Relaxed structures: YbSi

One point defect at a time was put into YbSi: Yb vacancy; Ar interstitial. The perfect cell has 32 atoms. Its lattice was held, and the atoms relaxed.

YbSi (Cmcm), relaxed in r2SCAN:
{"group": "Cmcm", "cell": {"a": 4.34, "b": 10.486, "c": 3.828}, "sites": [["Si", "4c", 0, 0.4281, 0.75], ["Yb", "4c", 0, 0.1401, 0.75]]}

YbSi (Cmcm), relaxed in PBEsol:
{"group": "Cmcm", "cell": {"a": 4.267, "b": 10.405, "c": 3.787}, "sites": [["Si", "4c", 0, 0.4273, 0.75], ["Yb", "4c", 0, 0.1411, 0.75]]}

A neutral Yb vacancy in YbSi (Cmcm), 32-atom cell, relaxed in r2SCAN:
{"group": "Fmm2", "cell": {"a": 8.68, "b": 15.311, "c": 20.973}, "sites": [["Si", "4a", 0, 0, 0.2189], ["Si", "4a", 0, 0, 0.7248], ["Si", "8b", 0.25, 0.25, 0.4741], ["Si", "8c", 0, 0.1247, 0.6518], ["Si", "8c", 0, 0.1265, 0.1502], ["Si", "8c", 0, 0.2489, 0.7233], ["Si", "8d", 0.2467, 0, 0.9731], ["Si", "16e", 0.2497, 0.1257, 0.4031], ["Yb", "4a", 0, 0, 0.8687], ["Yb", "8b", 0.25, 0.25, 0.1176], ["Yb", "8c", 0, 0.1215, 0.5044], ["Yb", "8c", 0, 0.1256, 0.0074], ["Yb", "8c", 0, 0.2486, 0.8677], ["Yb", "8d", 0.2484, 0, 0.6171], ["Yb", "16e", 0.2453, 0.1233, 0.2587]]}

A neutral Yb vacancy in YbSi (Cmcm), 32-atom cell, relaxed in PBEsol:
{"group": "Fmm2", "cell": {"a": 8.535, "b": 15.149, "c": 20.81}, "sites": [["Si", "4a", 0, 0, 0.1501], ["Si", "4a", 0, 0, 0.6548], ["Si", "8b", 0.25, 0.25, 0.401], ["Si", "8c", 0, 0.1247, 0.2239], ["Si", "8c", 0, 0.1263, 0.7248], ["Si", "8c", 0, 0.2488, 0.1513], ["Si", "8d", 0.2466, 0, 0.9013], ["Si", "16e", 0.248, 0.1251, 0.4726], ["Yb", "4a", 0, 0, 0.007], ["Yb", "8b", 0.25, 0.25, 0.2581], ["Yb", "8c", 0, 0.1222, 0.3694], ["Yb", "8c", 0, 0.1257, 0.8669], ["Yb", "8c", 0, 0.2476, 0.0079], ["Yb", "8d", 0.2488, 0, 0.2583], ["Yb", "16e", 0.2458, 0.1236, 0.6159]]}

A neutral Ar interstitial in YbSi (Cmcm), 32-atom cell, relaxed in r2SCAN:
{"group": "Fmm2", "cell": {"a": 8.68, "b": 15.311, "c": 20.973}, "sites": [["Ar", "4a", 0, 0, 0.82], ["Si", "4a", 0, 0, 0.4759], ["Si", "4a", 0, 0, 0.9737], ["Si", "8b", 0.25, 0.25, 0.2217], ["Si", "8c", 0, 0.1274, 0.4038], ["Si", "8c", 0, 0.1353, 0.9084], ["Si", "8c", 0, 0.2463, 0.4788], ["Si", "8d", 0.2417, 0, 0.2194], ["Si", "16e", 0.2476, 0.1251, 0.1492], ["Yb", "4a", 0, 0, 0.1156], ["Yb", "4a", 0, 0, 0.6181], ["Yb", "8b", 0.25, 0.25, 0.3672], ["Yb", "8c", 0, 0.1245, 0.2577], ["Yb", "8c", 0, 0.1349, 0.7494], ["Yb", "8c", 0, 0.25, 0.6171], ["Yb", "8d", 0.2293, 0, 0.3717], ["Yb", "16e", 0.249, 0.1242, 0.0081]]}

A neutral Ar interstitial in YbSi (Cmcm), 32-atom cell, relaxed in PBEsol:
{"group": "Fmm2", "cell": {"a": 8.535, "b": 15.149, "c": 20.81}, "sites": [["Ar", "4a", 0, 0, 0.5549], ["Si", "4a", 0, 0, 0.402], ["Si", "4a", 0, 0, 0.8986], ["Si", "8b", 0.25, 0.25, 0.153], ["Si", "8c", 0, 0.1279, 0.9715], ["Si", "8c", 0, 0.135, 0.468], ["Si", "8c", 0, 0.2468, 0.8959], ["Si", "8d", 0.2419, 0, 0.1545], ["Si", "16e", 0.2474, 0.125, 0.226], ["Yb", "4a", 0, 0, 0.2601], ["Yb", "4a", 0, 0, 0.7572], ["Yb", "8b", 0.25, 0.25, 0.0084], ["Yb", "8c", 0, 0.1248, 0.1167], ["Yb", "8c", 0, 0.1347, 0.6248], ["Yb", "8c", 0, 0.2498, 0.7581], ["Yb", "8d", 0.2288, 0, 0.0038], ["Yb", "16e", 0.2487, 0.1241, 0.3666]]}
